Relaxed structures: Sn4P3

Films of Sn4P3 with (10-11) faces were cut to different thicknesses. Each has the bulk's composition, and bare surfaces. The in-plane lattice was held at the bulk's, and all atoms relaxed.

The (10-11) surface of Sn4P3 (R-3m), 3.5 Å film, relaxed in PBE (VASP):
7
Lattice="12.2305 0.0024 0 -0.6581 3.9556 0 0 0 15.9652" pbc="T T F"
Sn 5.438 2.937 6.568
Sn 10.274 3.742 7.177
P 4.592 0.764 7.811
P 0 2.033 7.983
P 7.64 3.304 8.154
Sn 1.957 0.326 8.788
Sn 6.793 1.13 9.397

The (10-11) surface of Sn4P3 (R-3m), 6.9 Å film, relaxed in PBE (VASP):
14
Lattice="12.2305 0.0024 0 -0.6581 3.9556 0 0 0 19.4237" pbc="T T F"
Sn 10.621 3.8 6.892
P 3.548 0.59 6.978
Sn 4.594 2.797 7.911
P 0.036 2.039 8.112
Sn 7.371 1.226 8.398
P 8.839 3.503 8.962
Sn 2.129 0.354 9.147
Sn 10.76 1.79 10.276
P 3.393 2.597 10.462
Sn 5.519 0.918 11.026
P 0.623 0.104 11.312
Sn 7.638 3.303 11.513
P 9.342 1.554 12.446
Sn 1.611 2.301 12.531

The (10-11) surface of Sn4P3 (R-3m), 10.4 Å film, relaxed in PBE (VASP):
21
Lattice="12.2305 0.0024 0 -0.6581 3.9556 0 0 0 22.8823" pbc="T T F"
P 3.296 0.548 6.621
Sn 10.026 3.701 7.28
Sn 4.439 2.771 7.381
P -0.282 1.986 8.126
Sn 7.403 1.232 8.433
Sn 1.921 0.32 8.851
P 8.481 3.444 9.582
P 3.514 2.617 9.882
Sn 10.869 1.808 10.541
Sn 5.317 0.885 10.758
P 0.659 0.11 11.441
Sn 7.573 3.293 12.125
Sn 2.021 2.369 12.341
P 9.376 1.56 13.001
P 4.409 0.734 13.301
Sn 10.97 3.858 14.031
Sn 5.487 2.945 14.45
P 0.941 2.189 14.756
Sn 8.451 1.406 15.502
Sn 2.864 0.476 15.602
P 9.595 3.629 16.261
